Relaxed structures: PtSSe

One point defect at a time was put into PtSSe: S vacancy; S-on-Se antisite; Pt vacancy. The perfect cell has 27 atoms. Its lattice was held, and the atoms relaxed.

A neutral S vacancy in PtSSe (P3m1), 27-atom cell, relaxed in PBE+D3(BJ) (VASP):
{"group": "R3m", "cell": {"a": 11.03, "c": 14.127}, "sites": [["Pt", "9b", 0.1088, 0.5544, 0.7788], ["Pt", "9b", 0.1103, 0.5551, 0.4485], ["Pt", "9b", 0.1108, 0.2215, 0.449], ["S", "3a", 0, 0, 0.5334], ["S", "3a", 0, 0, 0.8655], ["S", "18c", 0.0015, 0.3366, 0.8632], ["Se", "9b", 0.2091, 0.1046, 0.3509], ["Se", "9b", 0.2182, 0.1091, 0.0245], ["Se", "9b", 0.2222, 0.4444, 0.3564]]}

A neutral S-on-Se antisite in PtSSe (P3m1), 27-atom cell, relaxed in PBE+D3(BJ) (VASP):
{"group": "R3m", "cell": {"a": 11.03, "c": 14.127}, "sites": [["Pt", "9b", 0.2192, 0.1096, 0.3369], ["Pt", "9b", 0.2221, 0.4443, 0.6685], ["Pt", "9b", 0.2222, 0.1111, 0.6697], ["S", "3a", 0, 0, 0.2549], ["S", "9b", 0.1095, 0.5547, 0.7507], ["S", "9b", 0.1097, 0.5549, 0.088], ["S", "9b", 0.1109, 0.5555, 0.4193], ["Se", "3a", 0, 0, 0.5765], ["Se", "3a", 0, 0, 0.9091], ["Se", "18c", 0.0004, 0.3319, 0.2433]]}

A neutral Pt vacancy in PtSSe (P3m1), 27-atom cell, relaxed in PBE+D3(BJ) (VASP):
26
Lattice="5.5149 -3.1841 4.709 0 -6.3681 -4.709 5.5149 3.1841 -4.709" pbc="T T T"
Se 5.391 -3.189 -6.011
Pt 7.325 -4.237 -4.772
Pt 5.477 -1.079 -4.689
Pt 3.69 -4.269 -4.575
S 9.265 -5.26 -3.747
S 5.608 -5.301 -3.505
S 7.325 -2.141 -3.526
S 5.481 1.053 -3.526
S 3.675 -2.119 -3.446
S 2.151 -5.484 -3.193
Se 3.551 -6.307 -1.43
Se 9.122 -3.282 -1.302
Se 1.804 -3.199 -1.293
Se 5.527 -3.188 -1.254
Se 3.675 0.019 -1.254
Se 7.335 -0.006 -1.341
Se 7.17 -6.47 -0.974
Pt 9.181 -1.084 -0.063
Pt 3.659 -4.23 0.042
Pt 1.839 -1.078 0.042
Pt 5.53 -1.048 0.03
Pt 7.335 -4.216 0.134
S 3.669 -2.122 1.189
S 7.401 -2.039 1.204
S 5.514 -4.941 1.516
Se 5.501 -3.317 3.279
